Relaxed structures: Si5Ge3

One point defect at a time was put into Si5Ge3: Ge vacancy (site 3 of 3); Si vacancy (site 2 of 5). The perfect cell has 32 atoms. Its lattice was held, and the atoms relaxed.

Si5Ge3 (P1), relaxed in PBEsol (GPAW):
32
Lattice="6.2601 -1.9557 6.3726 7.037 5.867 -0.0186 -0.7769 7.8227 6.3912" pbc="T T T"
Si 6.129 5.867 0.773
Ge 5.942 3.911 2.199
Ge 5.942 7.823 2.199
Si 3.517 0 2.615
Si 3.517 3.911 2.615
Ge 2.751 1.956 3.73
Ge 2.751 5.867 3.73
Si 7.376 3.911 4.158
Si 7.376 7.823 4.158
Ge 7.133 1.956 5.568
Ge 7.133 5.867 5.568
Ge 7.133 9.779 5.568
Si 3.296 1.955 6.046
Si 10.333 3.911 6.027
Si 3.296 5.867 6.046
Si 3.296 9.778 6.046
Si 9.231 1.956 6.736
Si 9.231 5.867 6.736
Si 9.231 9.778 6.736
Si 2.194 7.823 6.755
Si 5.352 1.955 7.165
Si 5.352 5.867 7.165
Si 5.352 9.778 7.165
Ge 5.165 3.911 8.59
Ge 5.165 7.823 8.59
Si 9.777 5.867 8.988
Si 9.777 9.778 8.988
Ge 9.011 7.823 10.103
Ge 9.011 11.734 10.103
Si 6.599 3.911 10.549
Si 6.599 7.823 10.549
Ge 6.356 5.867 11.96

A neutral Ge vacancy (site 3 of 3) in Si5Ge3 (P1), 32-atom cell, relaxed in PBEsol (GPAW):
31
Lattice="6.2601 -1.9557 6.3726 7.037 5.867 -0.0186 -0.7769 7.8227 6.3912" pbc="T T T"
Si 6.215 5.83 0.816
Ge 5.877 3.781 2.128
Ge 5.908 7.764 2.309
Si 3.485 3.87 2.455
Si 3.618 0.018 2.669
Ge 9.743 3.981 3.741
Ge 2.761 5.834 3.734
Ge 2.789 1.984 3.768
Si 7.321 3.892 4.152
Si 7.404 7.817 4.224
Si 0.379 5.882 4.342
Ge 7.112 2 5.643
Ge 7.166 5.845 5.636
Ge 6.98 9.734 5.666
Ge 0.368 7.913 5.767
Si 3.284 2.035 6.129
Si 10.379 3.968 6.071
Si 3.32 5.833 6.105
Si 9.388 1.82 6.434
Si 2.705 8.068 6.73
Si 9.251 5.932 6.905
Si 9.119 9.804 6.889
Si 4.986 9.469 7.129
Si 5.374 5.749 7.24
Si 5.348 1.937 7.295
Ge 5.26 7.682 8.713
Ge 5.171 3.878 8.756
Si 9.769 9.782 9.148
Si 9.749 6.033 9.262
Si 8.976 8.057 10.536
Si 6.623 7.861 10.666

A neutral Si vacancy (site 2 of 5) in Si5Ge3 (P1), 32-atom cell, relaxed in PBEsol (GPAW):
31
Lattice="6.2601 -1.9557 6.3726 7.037 5.867 -0.0186 -0.7769 7.8227 6.3912" pbc="T T T"
Si 6.115 5.87 0.759
Ge 5.938 3.888 2.19
Ge 5.928 7.826 2.197
Si 3.492 3.902 2.607
Ge 2.736 1.935 3.716
Ge 2.686 5.865 3.715
Si 7.343 3.741 4.175
Si 7.358 7.824 4.158
Ge 7.104 1.606 5.534
Ge 7.081 5.799 5.555
Ge 7.094 9.856 5.56
Si 3.283 1.949 6.041
Si 10.296 3.882 6.029
Si 3.258 5.881 6.024
Si 3.312 9.747 6.102
Si 9.179 1.913 6.725
Si 9.193 5.862 6.711
Si 9.206 9.774 6.712
Si 2.134 7.83 6.759
Si 5.354 1.951 7.157
Si 5.307 5.963 7.155
Si 5.373 9.705 7.224
Ge 5.201 3.962 8.537
Ge 5.322 7.81 8.796
Si 9.759 5.831 8.962
Si 2.814 7.828 8.997
Si 9.802 9.834 8.957
Ge 9.426 7.834 10.133
Ge 8.978 11.756 10.095
Si 6.548 4.099 10.558
Ge 6.325 6.224 11.924
